Relaxed structures from a DFT study of C on Ti's site in PbTiO3 (P4mm)

They can include metastable forms and reference structures, such as a clean host or a free molecule. Learned potentials proposed many of the starting structures, and made any amorphous part.

A periodic cell (CO36Pb12Ti11), relaxed in r2SCAN:
60
Lattice="7.6846 -3.8423 4.4826 3.8423 7.6846 -4.4826 -3.8423 7.6846 4.4826" pbc="T T T"
O 3.877 5.802 -2.851
Ti 5.752 5.697 -2.307
O 1.949 1.945 -0.676
O 1.896 5.792 -0.642
O 5.76 5.756 -0.561
O 1.925 9.607 -0.601
Pb 7.66 3.852 0.092
Pb 0.007 7.675 0.085
Pb 0.01 11.53 0.072
Pb 0.171 3.884 0.155
Pb 3.766 7.55 0.192
Pb 3.713 3.711 0.321
O 7.742 1.946 1.62
O 9.644 3.877 1.62
O 3.859 9.598 1.646
O 5.863 -0.003 1.715
O 4.067 1.913 1.711
O 1.899 4.055 1.715
O -0.008 5.847 1.724
O 7.723 5.814 1.681
O 1.916 7.71 1.694
O 5.794 7.704 1.655
O 0.03 9.623 1.657
O 1.956 11.55 1.701
O 1.746 0.189 1.835
O 0.174 1.774 1.812
O 5.859 3.888 1.778
O 3.864 5.82 1.845
Ti 9.633 1.94 2.085
Ti 9.559 5.761 2.133
Ti 1.936 9.602 2.124
Ti 5.762 9.596 2.124
Ti 5.832 1.932 2.212
Ti 5.768 5.778 2.172
Ti 1.893 5.802 2.268
C 1.225 1.252 2.408
O 1.652 1.695 3.512
O 5.809 -1.966 3.834
O -1.98 5.812 3.832
O 5.826 5.802 3.933
O 1.964 9.572 3.875
O 5.832 9.653 3.881
O 5.858 1.902 3.997
O 1.86 5.817 4.051
Pb 7.658 11.486 4.406
Pb 3.884 0.011 4.508
Pb 3.854 3.847 4.519
Pb 0.019 3.868 4.518
Pb 3.832 7.702 4.575
Pb 0.029 7.86 4.663
O 3.825 1.912 6.066
O 1.891 3.819 6.079
O 5.734 3.855 6.097
O 3.852 5.724 6.103
O 5.781 7.709 6.121
O 5.868 -0.04 6.159
O -0.062 5.879 6.195
Ti 5.786 5.781 6.543
Ti 5.781 1.935 6.552
Ti 1.934 5.782 6.551

A periodic cell (CO36Pb12Ti11, charge +2), relaxed in r2SCAN:
60
Lattice="7.6846 -3.8423 4.4826 3.8423 7.6846 -4.4826 -3.8423 7.6846 4.4826" pbc="T T T"
O 3.884 5.775 -3.01
Ti 5.673 5.594 -2.337
O 2.351 2.347 -0.714
O 2.202 5.518 -0.697
O 5.295 5.276 -0.596
O 1.971 9.58 -0.645
Pb 7.644 3.822 0.099
Pb 0.228 3.856 0.137
Pb -0.001 7.682 0.091
Pb 3.767 7.573 0.196
Pb 3.777 3.804 0.491
O 0.045 9.627 1.491
O 1.928 11.529 1.536
O 9.685 3.834 1.641
O 7.729 1.942 1.709
O 4.038 2.014 1.657
O 1.976 4.051 1.659
O 0.03 5.794 1.699
O 7.706 5.774 1.696
O 1.926 7.709 1.739
O 5.774 7.692 1.689
O 3.842 9.622 1.692
O 5.759 0.025 1.753
O 0.209 1.769 1.751
O 5.798 3.886 1.756
O 3.869 5.77 1.809
O 1.743 0.141 1.927
Ti 9.691 1.893 2.033
Ti 9.582 5.742 2.094
Ti 1.908 9.638 2.086
Ti 5.738 9.619 2.144
Ti 5.794 5.799 2.21
Ti 5.846 1.915 2.25
Ti 1.876 5.835 2.286
C 1.218 1.244 2.422
O 1.604 1.723 3.526
O -1.917 5.774 3.831
O 1.745 9.807 3.833
O 5.806 -1.981 3.903
O 5.81 9.709 3.897
O 5.798 1.91 4.025
O 5.801 5.764 3.965
O 1.847 5.827 4.063
Pb 7.739 7.693 4.379
Pb 7.615 11.47 4.383
Pb 0.038 3.86 4.477
Pb 3.933 0.067 4.555
Pb 3.866 3.897 4.6
Pb 3.784 7.677 4.625
Pb -0.053 7.879 4.717
O 5.797 7.72 5.953
O 5.838 -0.039 6.142
O 3.831 1.916 6.111
O 1.902 3.847 6.128
O 5.793 3.9 6.172
O 3.87 5.805 6.19
O -0.111 5.836 6.346
Ti 5.872 5.877 6.512
Ti 5.796 1.947 6.561
Ti 1.888 5.77 6.627

A periodic cell (CO36Pb12Ti11, charge -2), relaxed in r2SCAN:
60
Lattice="7.6846 -3.8423 4.4826 3.8423 7.6846 -4.4826 -3.8423 7.6846 4.4826" pbc="T T T"
Pb 3.943 7.771 -4.257
O 3.811 5.678 -2.76
Ti 5.739 5.685 -2.274
O 1.924 1.889 -0.653
O 1.916 5.798 -0.596
O 5.756 5.7 -0.493
O 1.879 9.606 -0.529
Pb 7.671 3.815 0.084
Pb 3.81 7.59 0.08
Pb 7.763 7.618 0.063
Pb -0.002 7.654 0.078
Pb -0.015 11.541 0.062
Pb 3.785 11.604 0.055
Pb 0.115 3.72 0.246
Pb 3.749 3.713 0.271
O -0.221 1.9 1.646
O 7.706 1.88 1.634
O 7.67 5.792 1.613
O 1.938 7.7 1.608
O 5.788 7.715 1.615
O 3.875 9.601 1.591
O 1.922 11.498 1.591
O 1.911 -0.255 1.656
O 5.822 -0.044 1.738
O 4.104 1.904 1.659
O 9.53 3.807 1.721
O 1.928 4.068 1.68
O -0.018 5.825 1.733
O 3.861 5.828 1.724
O -0.001 9.596 1.656
O 5.841 3.852 1.766
Ti 1.944 9.599 2.046
Ti 9.608 1.904 2.133
Ti 5.766 5.769 2.094
Ti 5.77 9.605 2.132
Ti 5.847 1.893 2.228
Ti 9.554 5.737 2.174
Ti 1.89 5.82 2.209
C 1.92 1.904 2.474
O 1.903 1.906 3.658
O 5.724 -1.975 3.841
O -1.967 5.713 3.811
O 2.019 9.602 3.795
O 5.792 5.798 3.864
O 5.764 9.594 3.885
O 5.822 1.903 4.008
O 1.917 5.805 3.99
Pb 3.881 3.89 4.552
Pb 3.801 7.685 4.567
Pb -0.11 7.786 4.737
O 3.812 1.933 6.069
O 1.932 3.801 6.07
O 5.738 3.854 6.088
O 3.852 5.712 6.11
O 5.73 7.661 6.143
O 5.704 0.006 6.156
O 0.003 5.665 6.183
Ti 5.74 1.917 6.538
Ti 1.92 5.732 6.569
Ti 5.776 5.764 6.559

A periodic cell (CO36Pb12Ti11, charge -1, atomic moments summing to 0.7 μB), relaxed in r2SCAN:
60
Lattice="7.6846 -3.8423 4.4826 3.8423 7.6846 -4.4826 -3.8423 7.6846 4.4826" pbc="T T T"
O 3.832 5.673 -2.793
Ti 5.754 5.704 -2.245
O 1.949 1.869 -0.666
O 1.88 5.786 -0.632
O 1.894 9.616 -0.62
O 5.766 5.723 -0.468
Pb 7.696 7.665 0.011
Pb 7.66 3.815 0.074
Pb 0.129 3.906 0.084
Pb 3.801 7.602 0.11
Pb 0.006 7.683 0.074
Pb 0.009 11.509 0.079
Pb 3.819 11.614 0.108
Pb 0.147 15.272 0.084
Pb 3.715 3.687 0.289
O 7.735 1.941 1.612
O 5.781 7.704 1.606
O 1.928 11.502 1.646
O 1.893 -0.223 1.662
O 4.063 1.902 1.715
O 9.682 3.87 1.675
O 1.892 4.036 1.669
O -0.011 5.834 1.686
O 7.713 5.807 1.651
O 1.93 7.709 1.657
O 0.008 9.595 1.658
O 3.862 9.598 1.67
O 5.864 -0.037 1.765
O 0.154 1.904 1.842
O 5.855 3.863 1.758
O 3.852 5.806 1.773
Ti 9.631 1.917 2.094
Ti 5.744 5.761 2.103
Ti 9.542 5.753 2.111
Ti 1.939 9.605 2.128
Ti 5.767 9.591 2.139
Ti 5.832 1.907 2.201
Ti 1.891 5.799 2.215
C 1.31 1.894 2.399
O 1.575 1.905 3.617
O -2.006 5.734 3.767
O 5.86 -1.968 3.903
O 5.794 5.8 3.869
O 1.99 9.621 3.878
O 5.835 9.603 3.892
O 5.878 1.883 3.987
O 1.903 5.773 3.993
Pb 3.823 3.851 4.509
Pb 3.811 7.662 4.578
Pb -0.113 7.79 4.778
O 3.824 1.873 6.029
O 5.844 -0.046 6.096
O 1.949 3.787 6.1
O 5.726 3.835 6.072
O 3.854 5.695 6.09
O 5.723 7.667 6.148
O 0.024 5.689 6.28
Ti 5.763 1.908 6.489
Ti 5.781 5.75 6.548
Ti 1.957 5.742 6.626

A periodic cell (CO36Pb12Ti11, charge +1, atomic moments summing to 0.9 μB), relaxed in r2SCAN:
60
Lattice="7.6846 -3.8423 4.4826 3.8423 7.6846 -4.4826 -3.8423 7.6846 4.4826" pbc="T T T"
O 3.881 5.797 -2.894
Ti 5.738 5.685 -2.307
O 2.075 2.08 -0.684
O 1.976 5.704 -0.654
O 5.664 5.663 -0.555
O 1.943 9.603 -0.622
Pb 0.031 11.537 0.021
Pb 7.649 3.845 0.084
Pb 0.171 3.877 0.133
Pb 0.024 7.681 0.094
Pb 3.766 7.558 0.189
Pb 3.7 3.706 0.472
O 7.74 1.947 1.635
O 9.656 3.863 1.62
O 0.042 9.626 1.601
O 5.839 0.007 1.724
O 4.051 1.917 1.723
O 1.897 4.047 1.715
O 0.005 5.832 1.716
O 7.716 5.797 1.674
O 1.919 7.715 1.721
O 5.782 7.698 1.661
O 3.853 9.609 1.668
O 1.948 11.549 1.667
O 0.181 1.766 1.768
O 5.829 3.877 1.769
O 3.856 5.79 1.831
O 1.752 0.179 1.86
Ti 9.654 1.927 2.065
Ti 9.568 5.755 2.113
Ti 1.93 9.626 2.124
Ti 5.757 9.602 2.127
Ti 5.856 1.918 2.226
Ti 5.776 5.785 2.171
Ti 1.88 5.826 2.278
C 1.213 1.248 2.402
O 1.605 1.7 3.517
O 5.813 -1.975 3.85
O -1.964 5.79 3.823
O 5.824 5.789 3.929
O 1.886 9.649 3.883
O 5.84 9.672 3.882
O 5.862 1.899 4.003
O 1.857 5.824 4.056
Pb 7.641 11.475 4.399
Pb 3.884 0.025 4.524
Pb 0.012 3.853 4.511
Pb 3.864 3.868 4.551
Pb 3.816 7.7 4.593
Pb 0.001 7.843 4.67
O 5.858 -0.041 6.142
O 3.827 1.91 6.061
O 1.901 3.829 6.091
O 5.757 3.871 6.119
O 3.864 5.754 6.118
O 5.787 7.716 6.055
O -0.064 5.875 6.234
Ti 5.783 1.934 6.547
Ti 5.815 5.814 6.524
Ti 1.921 5.772 6.569

A periodic cell (CO36Pb12Ti11, charge +2), relaxed in r2SCAN:
60
Lattice="7.6846 -3.8423 4.4826 3.8423 7.6846 -4.4826 -3.8423 7.6846 4.4826" pbc="T T T"
Pb 3.917 7.781 -4.201
O 3.805 5.695 -2.677
Ti 5.841 5.689 -2.434
Ti 1.923 5.72 -2.239
O 1.9 1.925 -0.605
O 6.087 5.386 -0.646
O 9.178 5.431 -0.642
O 1.936 5.693 -0.476
O 1.843 9.534 -0.488
Pb 3.981 3.886 -0.062
Pb 3.863 7.727 -0.008
Pb -0.005 7.702 0.134
Pb 7.626 7.691 0.09
Pb -0.056 11.542 0.099
Pb 0.01 3.695 0.231
Pb 7.653 3.834 0.295
O 3.899 9.63 1.408
O 1.935 11.521 1.404
O 3.877 5.719 1.569
O 7.602 5.731 1.644
O 1.953 -0.204 1.682
O -0.263 1.884 1.683
O 5.807 3.807 1.664
O 9.408 3.788 1.736
O 0.064 5.647 1.717
O 1.997 7.715 1.694
O 5.733 7.727 1.704
O 0.032 9.672 1.725
O 5.603 0.044 1.808
O 7.621 1.876 1.795
O 3.709 2.137 1.849
O 2.081 3.669 1.78
Ti 2.009 9.718 1.967
Ti 1.956 5.858 2.093
Ti 5.717 5.82 2.157
Ti 9.52 5.773 2.211
Ti 5.699 9.709 2.153
Ti 5.793 1.893 2.299
C 2.617 2.636 2.39
O 2.165 2.197 3.486
O 2.314 10.005 3.738
O 2.007 5.788 3.84
O -1.894 5.817 3.865
O 5.729 5.805 3.915
O 5.339 9.931 3.889
O 5.76 1.924 4.041
Pb 0.059 3.854 4.296
Pb -0.209 7.717 4.617
Pb 3.75 7.718 4.633
Pb 3.916 3.965 4.673
O 0.019 5.679 5.933
O 1.894 3.84 6.021
O 5.626 0.002 6.201
O 5.808 3.867 6.197
O 5.698 7.708 6.151
O 3.779 1.977 6.254
O 3.768 5.791 6.261
Ti 5.713 1.927 6.6
Ti 1.814 5.702 6.584
Ti 5.75 5.793 6.628

A periodic cell (CO36Pb12Ti11), relaxed in r2SCAN:
60
Lattice="7.6846 -3.8423 4.4826 3.8423 7.6846 -4.4826 -3.8423 7.6846 4.4826" pbc="T T T"
Pb 4.009 7.614 -4.32
O 3.817 5.661 -2.755
Ti 5.733 5.717 -2.204
O 1.949 1.808 -0.665
O 1.896 5.72 -0.559
O 1.909 9.662 -0.631
O 5.695 5.714 -0.419
Pb -0.028 7.681 0.041
Pb 3.827 7.683 0.033
Pb 7.644 7.684 0.024
Pb 7.705 3.794 0.104
Pb -0.015 11.518 0.077
Pb 3.839 3.649 0.176
Pb 3.749 11.663 0.198
O 7.746 1.94 1.646
O 0.011 5.722 1.64
O 5.696 7.695 1.597
O 0.006 9.572 1.642
O 1.881 -0.227 1.709
O 4.04 1.899 1.692
O 5.839 3.845 1.704
O 9.702 3.88 1.739
O 3.762 5.642 1.701
O 7.69 5.802 1.663
O 1.935 7.675 1.698
O 3.833 9.615 1.66
O 1.889 11.503 1.689
O 5.874 -0.05 1.789
O 0.156 2.113 1.797
O 1.768 3.655 1.852
Ti 5.707 5.748 2.054
Ti 9.534 5.775 2.101
Ti 1.921 9.612 2.14
Ti 5.804 1.903 2.169
Ti 9.631 1.889 2.161
Ti 1.875 5.837 2.155
Ti 5.749 9.607 2.155
C 1.211 2.604 2.409
O 1.613 2.141 3.516
O -2.015 5.734 3.758
O 5.742 5.777 3.819
O 1.891 5.775 3.9
O 1.954 9.65 3.893
O 5.803 9.592 3.905
O 5.884 -1.944 3.963
O 5.856 1.89 3.958
Pb 7.622 0.05 4.413
Pb 3.792 3.838 4.494
Pb 3.832 7.65 4.593
Pb -0.15 7.774 4.799
O 5.761 -0.015 6.036
O 3.787 1.881 6.037
O 5.757 3.81 6.049
O 1.927 3.808 6.146
O 3.844 5.68 6.109
O 5.717 7.649 6.169
O 0.019 5.695 6.358
Ti 5.737 1.904 6.483
Ti 5.77 5.72 6.559
Ti 1.953 5.73 6.68

A periodic cell (CO36Pb12Ti11, charge -2), relaxed in r2SCAN:
60
Lattice="7.6846 -3.8423 4.4826 3.8423 7.6846 -4.4826 -3.8423 7.6846 4.4826" pbc="T T T"
Pb 3.95 7.773 -4.232
O 3.834 5.653 -2.741
Ti 5.769 5.694 -2.298
O 1.99 1.985 -0.56
O 1.998 5.765 -0.568
O 5.791 5.703 -0.501
O 1.924 9.584 -0.531
Pb 3.884 7.717 0.023
Pb 3.855 11.52 0.036
Pb 7.691 3.816 0.102
Pb 7.75 7.574 0.089
Pb 0.014 7.712 0.147
Pb 0.002 11.524 0.08
Pb 3.73 3.863 0.206
Pb 0.136 3.708 0.285
O 1.9 -0.27 1.607
O -0.176 1.887 1.649
O 1.939 7.728 1.638
O 5.838 7.714 1.618
O 3.905 9.596 1.628
O 1.98 11.487 1.615
O 9.565 3.78 1.716
O 1.94 4.06 1.661
O 7.669 5.688 1.65
O -0.001 5.822 1.723
O 3.875 5.854 1.709
O 0.026 9.652 1.684
O 5.671 0.029 1.753
O 7.67 1.878 1.751
O 5.683 3.795 1.783
O 3.71 1.82 2.038
Ti 5.779 5.799 2.093
Ti 1.942 9.613 2.122
Ti 5.818 9.627 2.122
Ti 9.646 1.901 2.159
Ti 9.6 5.742 2.17
Ti 1.919 5.827 2.182
Ti 5.838 1.912 2.256
C 2.996 2.294 3.071
O 2.059 1.621 3.582
O 5.854 5.89 3.847
O 5.643 -2.028 3.882
O -1.888 5.692 3.851
O 1.955 9.601 3.882
O 5.77 9.6 3.875
O 5.837 1.961 4.002
O 1.95 5.818 3.973
Pb 3.887 3.982 4.479
Pb 3.811 7.682 4.629
Pb -0.153 7.677 4.712
O 3.862 1.97 6.099
O 1.972 3.837 6.076
O 0.018 5.664 6.142
O 5.763 7.692 6.134
O 5.708 -0.007 6.214
O 5.828 3.901 6.288
O 3.836 5.906 6.373
Ti 5.761 1.936 6.58
Ti 1.926 5.74 6.616
Ti 5.767 5.784 6.657

A periodic cell (CO36Pb12Ti11, charge +2), relaxed in r2SCAN:
60
Lattice="7.6846 -3.8423 4.4826 3.8423 7.6846 -4.4826 -3.8423 7.6846 4.4826" pbc="T T T"
Pb 3.998 7.66 -4.296
O 3.844 5.631 -2.783
Ti 5.697 5.731 -2.176
O 1.925 1.816 -0.679
O 2.133 9.914 -0.69
O 1.948 5.731 -0.58
O 5.686 5.718 -0.395
Pb 3.782 7.71 0.042
Pb 7.702 3.809 0.129
Pb 7.608 7.674 0.058
Pb 0.013 11.484 0.065
Pb 3.832 3.672 0.174
Pb 3.772 11.64 0.384
O 0.044 5.734 1.484
O 5.645 7.704 1.642
O 3.831 9.683 1.596
O 1.895 -0.218 1.743
O 4.011 1.925 1.731
O 7.75 1.927 1.67
O 0.147 2.09 1.668
O 1.69 3.689 1.699
O 5.858 3.86 1.722
O 7.698 5.853 1.715
O 0.039 9.598 1.651
O 1.948 11.505 1.661
O 5.85 -0.062 1.832
O 9.752 3.908 1.754
O 3.736 5.596 1.792
O 1.977 7.666 1.788
Ti 9.653 1.899 2.141
Ti 5.677 5.74 2.098
Ti 1.839 5.797 2.147
Ti 9.556 5.825 2.052
Ti 5.774 1.932 2.17
Ti 1.9 9.57 2.179
Ti 5.783 9.568 2.201
C 1.056 2.746 2.312
O 1.259 2.522 3.57
O -1.566 5.364 3.752
O 1.568 5.484 3.878
O 5.748 5.738 3.864
O 5.739 9.572 3.946
O 1.965 9.668 3.925
O 5.902 -2.014 3.959
O 5.852 1.972 3.964
Pb 7.655 0.066 4.228
Pb 3.81 3.804 4.515
Pb 7.619 3.828 4.489
Pb 3.867 7.682 4.622
Pb -0.154 7.788 4.797
O 5.805 -0.015 5.89
O 1.872 3.779 6.104
O 5.802 3.764 6.114
O 3.831 5.635 6.105
O 3.828 1.861 6.179
O 5.702 7.637 6.17
O 0.011 5.652 6.307
Ti 5.848 1.828 6.469
Ti 5.781 5.698 6.55
Ti 1.98 5.73 6.682

A periodic cell (CO69Pb23Ti22), relaxed in r2SCAN:
115
Lattice="-11.5269 3.8423 0 0 -11.5269 4.4826 -3.8423 7.6846 8.9651" pbc="T T T"
Pb -11.356 3.809 0.151
O -3.813 -1.886 1.675
O -9.611 -0.054 1.672
O -5.738 -0.017 1.679
O -1.796 0.04 1.703
O -11.546 1.824 1.692
O -3.821 1.873 1.71
O -9.626 3.631 1.667
O -7.666 1.843 1.771
Ti -9.6 -1.949 2.142
Ti -5.753 -1.927 2.132
Ti -1.901 -1.917 2.13
Ti -1.985 1.934 2.132
Ti -9.611 1.872 2.199
Ti -5.782 1.902 2.164
O -9.583 -5.798 3.805
O -1.9 -5.8 3.863
O -5.717 -5.732 3.853
O -9.641 -1.978 3.908
O -5.754 -1.937 3.892
O -1.902 -1.925 3.89
O -5.77 1.889 3.927
O -1.94 1.949 3.882
O -9.639 1.884 3.987
Pb -11.605 -3.783 4.418
Pb -11.522 3.868 4.526
Pb -7.691 3.855 4.534
Pb -3.891 -7.685 4.57
Pb -7.66 -4.021 4.632
Pb -3.842 -3.843 4.572
Pb -11.545 0.032 4.555
Pb -7.686 -0.034 4.56
Pb -3.852 -0.016 4.582
Pb -3.88 3.845 4.576
Pb -7.807 -7.585 4.75
O -1.902 -7.703 6.111
O -7.477 -5.767 6.136
O -3.796 -5.778 6.118
O -11.518 -1.96 6.112
O -5.823 -0.025 6.142
O -11.531 1.93 6.137
O -7.699 1.94 6.105
O -13.431 3.847 6.138
O -5.796 3.838 6.125
O -9.622 3.897 6.095
O -7.728 5.778 6.097
O -5.679 -7.728 6.24
O -5.68 -3.838 6.162
O -1.902 -3.846 6.16
O -7.74 -2.036 6.162
O -3.835 -1.895 6.161
O -9.606 -0.008 6.188
O -3.859 1.898 6.161
O -11.526 5.789 6.154
O -13.485 7.691 6.175
O -11.354 -5.579 6.278
O -9.753 -4.023 6.306
Ti -9.61 1.968 6.549
Ti -1.915 -5.77 6.588
Ti -9.63 -1.858 6.602
Ti -5.777 -1.947 6.589
Ti -1.916 -1.915 6.603
Ti -5.783 1.912 6.579
Ti -13.453 5.753 6.605
Ti -9.62 5.801 6.647
Ti -5.781 5.775 6.569
Ti -5.72 -5.781 6.663
C -10.292 -5.079 6.871
O -9.87 -5.536 7.97
O -13.451 -1.938 8.35
O -5.786 -1.939 8.345
O -5.794 1.913 8.338
O -9.602 1.961 8.307
O -5.781 5.763 8.326
O -5.74 -5.757 8.446
O -9.639 -1.899 8.353
O -13.433 1.932 8.363
O -13.447 5.747 8.357
O -9.591 5.789 8.398
O -13.526 9.588 8.36
Pb -7.699 -3.83 9.018
Pb -3.865 -3.844 9.035
Pb -7.686 -0.008 9.048
Pb -3.853 -0.002 9.035
Pb -7.665 3.849 9.041
Pb -11.518 3.856 9.049
Pb -11.622 -3.741 9.145
Pb -11.521 0.016 9.061
Pb -3.836 3.832 9.055
Pb -11.526 7.695 9.099
Pb -7.655 7.676 9.058
O -3.861 -5.753 10.627
O -9.614 -3.834 10.629
O -5.786 -3.832 10.622
O -7.688 -1.923 10.636
O -3.855 -1.916 10.605
O -13.459 -0.006 10.598
O -9.602 0 10.63
O -5.769 -0.008 10.621
O -11.51 1.933 10.597
O -7.684 1.906 10.6
O -3.849 1.899 10.635
O -13.452 3.841 10.602
O -9.575 3.849 10.619
O -5.793 3.83 10.637
O -11.54 -1.908 10.681
O -11.518 5.756 10.658
Ti -13.445 1.912 11.027
Ti -13.48 -1.906 11.094
Ti -9.603 -1.911 11.12
Ti -5.762 -1.928 11.095
Ti -9.594 1.925 11.066
Ti -5.769 1.92 11.062
O -9.564 -1.95 12.87
O -5.726 -1.894 12.86

A periodic cell (CO69Pb23Ti22, charge +2), relaxed in r2SCAN:
115
Lattice="-11.5269 3.8423 0 0 -11.5269 4.4826 -3.8423 7.6846 8.9651" pbc="T T T"
O -1.924 -0.023 1.646
O -11.556 1.937 1.636
O -9.604 -0.009 1.741
O -3.874 1.901 1.717
O -7.766 2.038 1.706
O -3.903 -1.925 1.787
O -5.863 -0.005 1.759
O -9.788 4.023 1.8
Ti -9.584 -1.981 2.029
Ti -5.882 -2.017 2.07
Ti -9.656 1.85 2.133
Ti -5.84 1.919 2.148
Ti -2.014 1.885 2.117
Ti -1.974 -1.944 2.156
C -10.324 5.083 2.363
O -9.911 5.539 3.462
O -5.981 -5.553 3.786
O -9.222 -5.372 3.76
O -6.188 -2.332 3.822
O -9.379 -2.181 3.777
O -1.925 -5.769 3.931
O -1.897 -1.953 3.914
O -9.679 1.905 3.883
O -5.811 1.949 3.898
O -1.968 1.859 3.87
Pb -7.698 -0.046 4.543
Pb -7.726 3.846 4.524
Pb -3.809 -7.734 4.58
Pb -7.684 -7.478 4.609
Pb -11.318 -3.867 4.61
Pb -3.896 -3.868 4.554
Pb -11.577 0.013 4.594
Pb -3.831 0.037 4.605
Pb -3.844 3.872 4.585
Pb -11.633 3.756 4.675
Pb -7.729 -3.883 4.904
O -3.829 -5.784 6.114
O -7.505 -5.705 6.087
O -1.941 -3.861 6.146
O -9.548 -3.664 6.085
O -3.87 -1.931 6.131
O -9.579 -0.001 6.109
O -5.777 -0.012 6.124
O -7.698 1.932 6.103
O -3.859 1.91 6.122
O -5.783 3.847 6.143
O -7.733 5.761 6.104
O -1.865 -7.757 6.164
O -5.749 -7.683 6.152
O -11.377 -5.93 6.233
O -5.75 -3.824 6.189
O -11.516 -1.908 6.168
O -7.658 -1.923 6.186
O -11.553 1.88 6.211
O -13.495 3.828 6.205
O -9.638 3.847 6.172
O -11.547 5.757 6.18
O -13.466 7.696 6.167
Ti -5.796 5.762 6.547
Ti -1.911 -5.793 6.579
Ti -1.97 -1.964 6.635
Ti -9.59 1.92 6.594
Ti -5.793 1.931 6.564
Ti -13.471 5.8 6.624
Ti -9.626 5.768 6.648
Ti -5.7 -5.792 6.675
Ti -9.625 -1.859 6.673
Ti -5.746 -1.898 6.659
O -13.46 -1.932 8.335
O -9.541 1.891 8.348
O -5.79 1.932 8.327
O -5.777 5.799 8.324
O -5.738 -5.791 8.447
O -9.624 -1.89 8.444
O -5.743 -1.899 8.416
O -13.529 1.867 8.391
O -13.514 5.827 8.378
O -9.593 5.822 8.4
O -13.499 9.62 8.42
Pb -11.539 3.833 8.878
Pb -4.003 7.533 8.923
Pb -11.548 -3.851 9.04
Pb -7.692 -3.81 9.05
Pb -11.547 -0.05 9.037
Pb -3.907 0.006 9.038
Pb -7.659 3.808 9.037
Pb -11.545 7.757 9.026
Pb -3.834 -3.829 9.105
Pb -7.695 0.003 9.096
Pb -3.89 3.811 9.056
Pb -7.764 7.645 9.09
O -11.526 1.942 10.431
O -13.449 3.846 10.426
O -11.557 5.745 10.449
O -9.64 3.842 10.455
O -9.63 -3.874 10.584
O -5.783 -3.831 10.631
O -7.694 -1.939 10.643
O -3.846 -5.745 10.671
O -11.546 -1.943 10.656
O -3.828 -1.896 10.735
O -13.427 0.027 10.711
O -9.631 0.01 10.683
O -5.796 0.002 10.688
O -3.849 1.907 10.674
O -7.702 1.951 10.671
O -5.771 3.842 10.657
Ti -9.647 1.948 11
Ti -13.38 1.996 10.992
Ti -13.449 -1.896 11.141
Ti -9.62 -1.924 11.082
Ti -5.759 -1.917 11.134
Ti -5.769 1.908 11.144
O -9.606 -1.963 12.843
O -5.799 -1.964 12.9

A periodic cell (CO69Pb23Ti22, charge -2), relaxed in r2SCAN:
115
Lattice="-11.5269 3.8423 0 0 -11.5269 4.4826 -3.8423 7.6846 8.9651" pbc="T T T"
Pb -11.432 3.928 0.285
O -9.601 -0.052 1.648
O -3.854 -1.979 1.718
O -5.733 -0.035 1.72
O -3.871 1.877 1.674
O -9.607 3.589 1.681
O -1.985 -0.054 1.775
O -11.559 1.826 1.771
O -7.656 1.834 1.769
Ti -9.601 -1.928 2.161
Ti -5.765 -1.936 2.188
Ti -1.932 -1.945 2.19
Ti -9.61 1.844 2.221
Ti -5.763 1.905 2.181
Ti -1.988 1.907 2.229
O -9.616 5.76 3.718
O -9.602 -5.764 3.872
O -5.696 -5.756 3.915
O -1.932 -5.751 3.933
O -5.749 -1.916 3.945
O -9.605 -1.844 3.906
O -1.929 -1.935 3.956
O -9.608 1.873 4.003
O -5.744 1.91 3.951
O -1.966 1.91 4.013
Pb -3.843 -7.692 4.628
Pb -3.872 -3.843 4.63
Pb -11.538 -0.037 4.62
Pb -7.682 -0.038 4.616
Pb -3.853 -0.004 4.616
Pb -11.587 3.775 4.599
Pb -7.613 3.784 4.604
Pb -3.838 3.844 4.61
Pb -7.779 -7.585 4.774
Pb -11.428 -3.952 4.78
Pb -7.78 -3.941 4.78
O -9.603 3.869 6.13
O -11.499 5.766 6.141
O -7.702 5.762 6.15
O -11.767 -5.782 6.168
O -7.439 -5.763 6.172
O -3.812 -5.733 6.168
O -1.948 -3.821 6.217
O -9.604 -3.596 6.178
O -3.833 -1.873 6.214
O -9.607 0.048 6.17
O -5.735 0.019 6.204
O -11.541 1.94 6.184
O -7.667 1.938 6.177
O -3.832 1.936 6.206
O -13.43 3.84 6.175
O -5.768 3.837 6.177
O -13.43 7.693 6.159
O -5.69 -7.717 6.269
O -1.99 -7.668 6.271
O -5.699 -3.803 6.276
O -11.552 -1.845 6.262
O -7.656 -1.838 6.268
Ti -9.604 1.945 6.59
Ti -5.747 1.912 6.645
Ti -13.427 5.763 6.595
Ti -5.77 5.767 6.62
Ti -5.694 -5.765 6.716
Ti -1.92 -5.763 6.666
Ti -5.76 -1.912 6.675
Ti -1.934 -1.928 6.657
Ti -9.604 -1.848 6.714
Ti -9.604 5.765 6.663
C -9.606 -5.768 7.021
O -13.461 -1.916 8.435
O -5.757 -1.907 8.442
O -13.45 1.929 8.42
O -9.607 1.937 8.353
O -5.761 1.915 8.402
O -9.607 5.744 8.413
O -5.799 5.734 8.372
O -13.421 5.756 8.351
O -13.441 9.531 8.384
O -5.715 -5.763 8.501
O -9.611 -1.87 8.497
Pb -11.576 -3.776 9.086
Pb -7.63 -3.78 9.095
Pb -3.84 -3.849 9.104
Pb -11.512 0.013 9.097
Pb -7.689 0.018 9.092
Pb -3.845 0.017 9.097
Pb -11.517 3.849 9.096
Pb -7.677 3.836 9.098
Pb -3.849 3.861 9.093
Pb -11.511 7.703 9.096
Pb -7.66 7.669 9.106
O -9.602 -3.862 10.633
O -7.681 -1.922 10.643
O -3.843 -5.767 10.689
O -5.776 -3.835 10.661
O -11.53 -1.928 10.652
O -3.844 -1.917 10.668
O -13.445 -0.001 10.669
O -9.603 0.003 10.674
O -5.769 0.003 10.672
O -11.52 1.921 10.661
O -7.685 1.91 10.661
O -3.845 1.916 10.667
O -13.447 3.842 10.652
O -9.609 3.83 10.667
O -5.789 3.814 10.67
O -11.519 5.752 10.674
Ti -13.454 -1.915 11.126
Ti -9.607 -1.923 11.099
Ti -5.759 -1.907 11.127
Ti -13.444 1.921 11.088
Ti -9.598 1.924 11.138
Ti -5.759 1.916 11.146
O -9.592 -1.958 12.849
O -5.827 -1.924 12.867
